Relaxed structures: YN

The amount of Sr in YN was varied, by putting it in place of one Y atom in cells of 54, 32 and 16 atoms. In each cell the atoms and the lattice relaxed.

YN (Fm-3m), relaxed in r2SCAN+rVV10 (VASP):
{"group": "Fm-3m", "cell": {"a": 4.886}, "sites": [["N", "4b", 0, 0, 0.5], ["Y", "4a", 0, 0, 0]]}

Sr substituting for Y in YN (Fm-3m), 3.7% Sr, relaxed in r2SCAN (our DFT code):
{"group": "Fm-3m", "cell": {"a": 14.728}, "sites": [["N", "4b", 0, 0, 0.5], ["N", "24e", 0, 0, 0.1748], ["N", "32f", 0.1667, 0.1667, 0.1667], ["N", "48i", 0, 0.1671, 0.3329], ["Sr", "4a", 0, 0, 0], ["Y", "24e", 0, 0, 0.3333], ["Y", "32f", 0.1666, 0.1666, 0.3334], ["Y", "48h", 0, 0.1668, 0.1668]]}

Sr substituting for Y in YN (Fm-3m), 3.7% Sr, relaxed in PBEsol (our DFT code):
{"group": "Fm-3m", "cell": {"a": 14.61}, "sites": [["N", "4b", 0, 0, 0.5], ["N", "24e", 0, 0, 0.1747], ["N", "32f", 0.1667, 0.1667, 0.1667], ["N", "48i", 0, 0.167, 0.333], ["Sr", "4a", 0, 0, 0], ["Y", "24e", 0, 0, 0.3334], ["Y", "32f", 0.1666, 0.1666, 0.3334], ["Y", "48h", 0, 0.1669, 0.1669]]}

Sr substituting for Y in YN (Fm-3m), 6.25% Sr, relaxed in r2SCAN (our DFT code):
{"group": "Im-3m", "cell": {"a": 9.838}, "sites": [["N", "8c", 0.25, 0.25, 0.25], ["N", "12d", 0, 0.25, 0.5], ["N", "12e", 0, 0, 0.261], ["Sr", "2a", 0, 0, 0], ["Y", "6b", 0, 0, 0.5], ["Y", "24h", 0, 0.2503, 0.2503]]}

Sr substituting for Y in YN (Fm-3m), 6.25% Sr, relaxed in PBEsol (our DFT code):
{"group": "Im-3m", "cell": {"a": 9.758}, "sites": [["N", "8c", 0.25, 0.25, 0.25], ["N", "12d", 0, 0.25, 0.5], ["N", "12e", 0, 0, 0.2608], ["Sr", "2a", 0, 0, 0], ["Y", "6b", 0, 0, 0.5], ["Y", "24h", 0, 0.2503, 0.2503]]}

Sr substituting for Y in YN (Fm-3m), 12.5% Sr, relaxed in r2SCAN (our DFT code):
{"group": "Fm-3m", "cell": {"a": 9.881}, "sites": [["N", "8c", 0.25, 0.25, 0.25], ["N", "24e", 0, 0, 0.2586], ["Sr", "4a", 0, 0, 0], ["Y", "4b", 0, 0, 0.5], ["Y", "24d", 0, 0.25, 0.25]]}

Sr substituting for Y in YN (Fm-3m), 12.5% Sr, relaxed in PBEsol (our DFT code):
{"group": "Fm-3m", "cell": {"a": 9.799}, "sites": [["N", "8c", 0.25, 0.25, 0.25], ["N", "24e", 0, 0, 0.2585], ["Sr", "4a", 0, 0, 0], ["Y", "4b", 0, 0, 0.5], ["Y", "24d", 0, 0.25, 0.25]]}

Sr substituting for Y in YN (Fm-3m), 12.5% Sr, relaxed in LDA (Quantum ESPRESSO):
{"group": "Fm-3m", "cell": {"a": 9.723}, "sites": [["N", "8c", 0.25, 0.25, 0.25], ["N", "24e", 0, 0, 0.2584], ["Sr", "4a", 0, 0, 0], ["Y", "4b", 0, 0, 0.5], ["Y", "24d", 0, 0.25, 0.25]]}

Sr substituting for Y in YN (Fm-3m), 12.5% Sr, relaxed in r2SCAN+rVV10 (VASP):
{"group": "Fm-3m", "cell": {"a": 9.862}, "sites": [["N", "8c", 0.25, 0.25, 0.25], ["N", "24e", 0, 0, 0.2586], ["Sr", "4a", 0, 0, 0], ["Y", "4b", 0, 0, 0.5], ["Y", "24d", 0, 0.25, 0.25]]}
